Relaxed structures: VFeBr6

In a sheet of VFeBr6, every Br atom was replaced by Cl or I. Each began in the structure of VFeBr6, and the atoms and the in-plane lattice relaxed within its symmetry.

A sheet of VFeBr6, spin-polarized, relaxed in RPBE (SIESTA):
8
Lattice="6.6693 0 0 -3.3347 5.7758 0 0 0 15.8922" pbc="T T F"
Br -1.204 2.143 6.464
Br 2.081 3.662 6.464
Br -0.877 5.747 6.464
Fe 3.335 1.925 7.946
V 0 3.851 7.946
Br 1.204 2.143 9.428
Br -2.081 3.662 9.428
Br 0.877 5.747 9.428

A sheet of VFeCl6, spin-polarized, relaxed in PBEsol (VASP) (doubtful):
8
Lattice="5.9594 0 0 -2.9797 5.161 0 0 0 15.7077" pbc="T T F"
Cl -1.022 1.851 6.506
Cl 1.888 3.35 6.506
Cl -0.866 5.12 6.506
Fe 2.98 1.72 7.854
V 0 3.441 7.854
Cl 1.022 1.851 9.202
Cl -1.888 3.35 9.202
Cl 0.866 5.12 9.202

A sheet of VFeCl6, spin-polarized, relaxed in RPBE (SIESTA):
8
Lattice="6.2882 0 0 -3.1441 5.4457 0 0 0 15.7077" pbc="T T F"
Cl -1.132 2.036 6.476
Cl 1.947 3.447 6.476
Cl -0.815 5.408 6.476
Fe 3.144 1.815 7.854
V 0 3.63 7.854
Cl 1.132 2.036 9.232
Cl -1.947 3.447 9.232
Cl 0.815 5.408 9.232

A sheet of VFeI6, spin-polarized, relaxed in PBEsol (VASP) (doubtful):
8
Lattice="6.8514 0 0 -3.4257 5.9335 0 0 0 16.156" pbc="T T F"
I -1.192 2.108 6.513
I 2.196 3.847 6.513
I -1.004 5.912 6.513
Fe 3.426 1.978 8.078
V 0 3.956 8.078
I 1.192 2.108 9.643
I -2.196 3.847 9.643
I 1.004 5.912 9.643

A sheet of VFeI6, spin-polarized, relaxed in RPBE (GPAW):
8
Lattice="7.3289 0 0 -3.6644 6.347 0 0 0 16.156" pbc="T T F"
I -1.362 2.409 6.464
I 2.259 3.963 6.464
I -0.897 6.322 6.464
Fe 3.664 2.116 8.078
V 0 4.231 8.078
I 1.362 2.409 9.692
I -2.259 3.963 9.692
I 0.897 6.322 9.692

A sheet of VFeCl6, held on the lattice of VFeBr6, spin-polarized, relaxed in PBEsol (VASP):
8
Lattice="6.3356 0 0 -3.1678 5.4868 0 0 0 15.8922" pbc="T T F"
Cl -1.178 2.133 6.621
Cl 1.909 3.4 6.621
Cl -0.731 5.441 6.621
Fe 3.168 1.829 7.946
V 0 3.658 7.946
Cl 1.178 2.133 9.271
Cl -1.909 3.4 9.271
Cl 0.731 5.441 9.271

A sheet of VFeCl6, held on the lattice of VFeBr6, spin-polarized, relaxed in RPBE (SIESTA):
8
Lattice="6.6679 0 0 -3.334 5.7746 0 0 0 15.8922" pbc="T T F"
Cl -1.255 2.279 6.587
Cl 1.988 3.548 6.587
Cl -0.733 5.722 6.587
Fe 3.334 1.925 7.946
V 0 3.85 7.946
Cl 1.255 2.279 9.304
Cl -1.988 3.548 9.304
Cl 0.733 5.722 9.304
